ZnGeSi2N4 (I-4)

ZnGeSi2N4 was derived from MgGeSi2N4 (I-4; itself made from MgSiN2 by substitution) by replacing Mg by Zn.

Method
Structure relaxed by PBEsol in the program VASP. Relaxed separately: the machine-learned potential MACE-MPA-0.

Computing times, on virtual CPUs of a shared server
Method | k-points | One run
PBEsol (VASP) | 11×11×11 | 3.4 min on 2 CPUs
MACE-MPA-0 | n/a | under 1 s on 1 CPU
One run is the wall time to compute the 8-atom cell from scratch, at fixed geometry with those k-points, plus any analysis of its bands, orbitals and charges, which differs between methods.

A machine-learned potential finds that this structure, once disturbed, distorts and gains at least 18 meV per atom. The density of states is a broadened average over interpolated bands, and can be 20% or more from the value at the Fermi level itself.

Properties
Formation energy (eV/atom): PBEsol gives −0.549, MACE-MPA-0 gives −0.511
Volume per atom (Å³): PBEsol gives 11.20, MACE-MPA-0 gives 11.58
Density of states at E_F (states/eV per atom): PBEsol gives 0.08

It has no band gap in PBEsol, and the states at the Fermi level are mainly N p and Ge s. Local-orbital LDA in the program CP2K disagrees on the formation energy, giving −0.747 eV/atom.

Stability
At 0 K, MACE-MPA-0 finds it unstable against strain.

Structure
The crystal is tetragonal (I-4). Its primitive cell in fractional coordinates:
a, b, c = 5.251, 5.251, 5.251 Å; α, β, γ = 126.94°, 126.94°, 78.35°
N 0.5549 0.6475 0.4361
N 0.3525 0.7886 0.9074
N 0.2114 0.1187 0.5639
N 0.8813 0.4451 0.0926
Zn 0 0 0
Si 0.25 0.75 0.5
Si 0.5 0.5 0
Ge 0.75 0.25 0.5